Relaxed structures: Mo2SeTe3

Sheets with different numbers of (001) layers were taken from layered Mo2SeTe3, stacked as in the bulk. Indices refer to the conventional cell of the ordered crystal (P2/m). On the hexagonal axes of the simpler crystal in which Se and Te aren't told apart, (001) is of the type {0001}. Each sheet stands free in vacuum, and its atoms and in-plane lattice relaxed.

A sheet of Mo2SeTe3 (P2/m), 1 layer, relaxed in r2SCAN+rVV10:
6
Lattice="3.4781 0 0 0 6.0201 0 0 0 16.729" pbc="T T F"
Te 0 4.147 6.531
Se 1.739 1.146 6.757
Mo 0 2.112 8.346
Mo 1.739 5.19 8.343
Te 0 4.148 10.138
Te 1.739 1.147 10.199

A sheet of Mo2SeTe3 (P2/m), 1 layer, relaxed in rVV10:
6
Lattice="3.5307 0 0 0 6.1087 0 0 0 16.729" pbc="T T F"
Te 0 4.208 6.499
Se 1.765 1.162 6.727
Mo 0 2.142 8.345
Mo 1.765 5.267 8.343
Te 1.765 1.164 10.231
Te 0 4.209 10.169

A sheet of Mo2SeTe3 (P2/m), 2 layers, relaxed in r2SCAN+rVV10:
12
Lattice="3.4782 0 0 0 6.0213 0 0 0 23.8834" pbc="T T F"
Te 0 4.143 6.531
Se 1.739 1.14 6.757
Mo 0 2.108 8.345
Mo 1.739 5.187 8.344
Te 0 4.143 10.14
Te 1.739 1.144 10.2
Te 0 2.15 13.743
Te 1.739 5.148 13.683
Mo 1.739 1.106 15.54
Mo 0 4.185 15.538
Se 1.739 5.152 17.126
Te 0 2.149 17.352

A sheet of Mo2SeTe3 (P2/m), 2 layers, relaxed in rVV10:
12
Lattice="3.5334 0 0 0 6.1126 0 0 0 23.8834" pbc="T T F"
Te 0 4.207 6.489
Se 1.767 1.158 6.716
Mo 0 2.139 8.333
Mo 1.767 5.266 8.332
Te 1.767 1.162 10.221
Te 0 4.206 10.158
Te 0 2.182 13.725
Te 1.767 5.226 13.663
Mo 1.767 1.122 15.552
Mo 0 4.249 15.551
Se 1.767 5.23 17.167
Te 0 2.181 17.395

A sheet of Mo2SeTe3 (P2/m), 4 layers, relaxed in r2SCAN+rVV10:
24
Lattice="3.4795 0 0 0 6.0222 0 0 0 37.8805" pbc="T T F"
Te 0 4.156 6.522
Se 1.74 1.153 6.748
Mo 0 2.12 8.336
Mo 1.74 5.199 8.334
Te 0 4.156 10.13
Te 1.74 1.156 10.191
Te 0 2.16 13.736
Te 1.74 5.156 13.679
Mo 1.74 1.116 15.53
Mo 0 4.194 15.534
Se 1.74 5.165 17.121
Te 0 2.152 17.346
Te 0 4.413 20.534
Se 1.74 1.4 20.759
Mo 0 2.371 22.346
Mo 1.74 5.449 22.35
Te 0 4.404 24.144
Te 1.74 1.409 24.202
Te 1.74 5.409 27.69
Te 0 2.409 27.751
Mo 1.74 1.365 29.547
Mo 0 4.445 29.545
Se 1.74 5.412 31.133
Te 0 2.409 31.358

A sheet of Mo2SeTe3 (P2/m), 4 layers, relaxed in rVV10:
24
Lattice="3.5351 0 0 0 6.1159 0 0 0 37.8805" pbc="T T F"
Te 0 4.229 6.477
Se 1.768 1.179 6.704
Mo 0 2.16 8.32
Mo 1.768 5.289 8.319
Te 0 4.228 10.145
Te 1.768 1.182 10.208
Te 1.768 5.236 13.647
Te 0 2.194 13.706
Mo 1.768 1.132 15.53
Mo 0 4.259 15.535
Se 1.768 5.245 17.15
Te 0 2.183 17.376
Te 0 4.484 20.504
Se 1.768 1.422 20.73
Mo 0 2.407 22.346
Mo 1.768 5.535 22.351
Te 1.768 1.431 24.234
Te 0 4.473 24.174
Te 0 2.438 27.736
Te 1.768 5.485 27.672
Mo 1.768 1.378 29.562
Mo 0 4.507 29.56
Se 1.768 5.488 31.176
Te 0 2.438 31.404
